Relaxed structures: CdGePAs

A uniaxial stress strained CdGePAs along [0001]. Positive strain is tensile. Indices refer to the conventional cell of the ordered crystal (R3m). The atoms and the rest of the lattice relaxed, so that the only stress is the imposed one.

CdGePAs (R3m), relaxed in PBEsol (GPAW):
{"group": "R3m", "cell": {"a": 4.074, "c": 20.158}, "sites": [["As", "3a", 0, 0, 0.8798], ["Cd", "3a", 0, 0, 0.4991], ["Ge", "3a", 0, 0, 0.9979], ["P", "3a", 0, 0, 0.3732]]}

CdGePAs (R3m), -1% uniaxial strain along [0001], relaxed in PBEsol (GPAW):
{"group": "R3m", "cell": {"a": 4.086, "c": 19.957}, "sites": [["As", "3a", 0, 0, 0.1208], ["Cd", "3a", 0, 0, 0.5003], ["Ge", "3a", 0, 0, 0.0018], ["P", "3a", 0, 0, 0.627]]}

CdGePAs (R3m), -2% uniaxial strain along [0001], relaxed in PBEsol (GPAW):
{"group": "R3m", "cell": {"a": 4.1, "c": 19.755}, "sites": [["As", "3a", 0, 0, 0.1215], ["Cd", "3a", 0, 0, 0.4996], ["Ge", "3a", 0, 0, 0.0016], ["P", "3a", 0, 0, 0.6272]]}

CdGePAs (R3m), -3% uniaxial strain along [0001], relaxed in PBEsol (GPAW):
{"group": "R3m", "cell": {"a": 4.114, "c": 19.553}, "sites": [["As", "3a", 0, 0, 0.1222], ["Cd", "3a", 0, 0, 0.4989], ["Ge", "3a", 0, 0, 0.0014], ["P", "3a", 0, 0, 0.6275]]}

CdGePAs (R3m), -3% uniaxial strain along [0001], other dimensions held, relaxed in PBEsol (GPAW):
{"group": "R3m", "cell": {"a": 4.074, "c": 19.553}, "sites": [["As", "3a", 0, 0, 0.1217], ["Cd", "3a", 0, 0, 0.4996], ["Ge", "3a", 0, 0, 0.0013], ["P", "3a", 0, 0, 0.6274]]}
